K5AuI3Br (Cm)

K5AuI3Br was derived from K5AuCl4 (C2/m) by replacing Cl by I, then replacing 25% of the I by Br in an ordered pattern.

Method
Our DFT code relaxed the cell in r2SCAN, with our DFT code's soft PAW datasets, plane waves to 500 eV, Gaussian smearing of 0.02 eV. A copy was also relaxed with PBEsol (our DFT code) and the machine-learned potential PET-OMAD-S.

Computing times, on virtual CPUs of a shared Intel Xeon server
Method | k-points | One run
r2SCAN (our DFT code) | 5×5×5 | 6.7 min on 2 CPUs
PBEsol (our DFT code) | 5×5×5 | 2.9 min on 2 CPUs
HSE06 (VASP) | 3×3×3 | not given
PET-OMAD-S | n/a | under 1 s on 1 CPU
One run is the wall time to compute the 10-atom cell from scratch, at fixed geometry with those k-points, plus any analysis of its bands, orbitals and charges, which differs between methods.

Spin-orbit coupling is left out of the properties listed below, though the crystal holds I. The formation energy's elemental references include the Br2 molecule and the I2 molecule.

Structure
The crystal is monoclinic, Cm (No. 8), with a = 16.236 Å, b = 4.893 Å, c = 11.973 Å, β = 119.5°. Its sites are Br 2a (0.8013, 0, 0.6967); I 2a (0.1956, 0, 0.3028), 2a (0.6043, 0, 0.8947), 2a (0.4011, 0, 0.1006); K 2a (0.9962, 0, 0.9888), 2a (0.8030, 0, 0.2080), 2a (0.2049, 0, 0.7864), 2a (0.5984, 0, 0.4152), 2a (0.3973, 0, 0.6017); Au 2a (0.9980, 0, 0.5051).

Properties
Property | r2SCAN | PBEsol | PET-OMAD-S
Band gap (eV) | 3.76 | 3.43 | n/a
Formation energy (eV/atom) | −1.551 | −1.346 | −1.317
Volume per atom (Å³) | 41.39 | 40.07 | 40.02
Mean static permittivity | 5.3 | n/a | n/a
Bulk modulus (GPa) | n/a | n/a | 12

In r2SCAN the gap is direct; the valence edge is mainly Au s.

Stability
At 0 K, r2SCAN finds no imaginary vibration at the zone centre. Its r2SCAN energy of mixing from K5AuI4 and K5AuBr4 in the C2/m structure is +4 meV/atom.